Hexagonal Ta4TiVN6 from first principles

This crystal was built from Ta4NbVN6 (P-6; itself made from TaN by substitution) by replacing Nb by Ti.

r2SCAN: meta-GGA DFT (our DFT code), gave the structure
HSE06: hybrid DFT (our DFT code), relaxed for itself

Computing times, on virtual CPUs of a shared AMD EPYC server
Method | k-points | One run
r2SCAN (our DFT code) | 8×8×6 | 76 s on 1 CPU
rMS-RPBEl (VASP) | 8×8×6 | not given
r2SCAN+SOC (our DFT code) | 8×8×6 | 2.5 min on 1 CPU
HSE06 (our DFT code) | 8×8×6 | 59 s on 8 CPUs
PBEsol+DMFT (w2dynamics) | 8×8×6 | not given
One run is the wall time to compute the 12-atom cell from scratch, at fixed geometry with those k-points, plus any analysis of its bands, orbitals and charges, which differs between methods. DMFT's k-points and times are for primitive cells, which can have fewer atoms, and one run covers its bands and all the iterations of its loop.

The resistivity is only the part that phonons cause in a perfect, ordered crystal, by the Boltzmann equation with harmonic phonons and no thermal expansion. In tests, half of 74 compounds measured 1.1 to 2 times r2SCAN's value, or 1.2 to 2.1 times PBEsol's, in part from their defects. A quarter measured more, carbides often several times as much, and a few about a third less than was computed. Spin-orbit coupling is left out, and can matter with Ta: in tests with Ta, W, Re, Ir and Pt, leaving it out put the resistivity 4 to 36% low. The mean over directions is the inverse of the mean conductivity, and is near a polycrystal's value. HSE06 tends to make a metal's bands too wide and its moments too large, so a GGA is often nearer to measurement.

{"space_group": "P-6 (No. 174)", "abc_angstrom": [5.137, 5.137, 5.691], "angles": [90, 90, 120], "sites": [["N", "6l", 0.0614, 0.3359, 0.2531], ["V", "1d", 0.3333, 0.6667, 0.5], ["Ti", "1a", 0, 0, 0], ["Ta", "2i", 0.6667, 0.3333, 0.2483], ["Ta", "1c", 0.3333, 0.6667, 0], ["Ta", "1b", 0, 0, 0.5]]}

At 0 K, r2SCAN finds no imaginary vibration in a supercell of 96 atoms.

Property | Method and value
Formation energy (eV/atom) | r2SCAN gives −1.392, HSE06 gives −1.327
Volume per atom (Å³) | r2SCAN gives 10.84, HSE06 gives 10.71
Resistivity from phonons at 300 K (mean over directions), in μΩ cm | r2SCAN gives 24.3

It has no band gap in r2SCAN. It has none in HSE06 either. Dynamical mean-field theory (PBEsol+DMFT in w2dynamics; U = 4.6 eV and J = 0.57 eV on Ti d; U = 5.8 eV and J = 0.64 eV on V d; a static U of 6 eV on N p) describes the paramagnet at 600 K. Such results depend on U and J, and some true Mott insulators stay metals. The paramagnet is a Fermi liquid. It has a mass enhancement of 1.1 and no large unscreened d moment.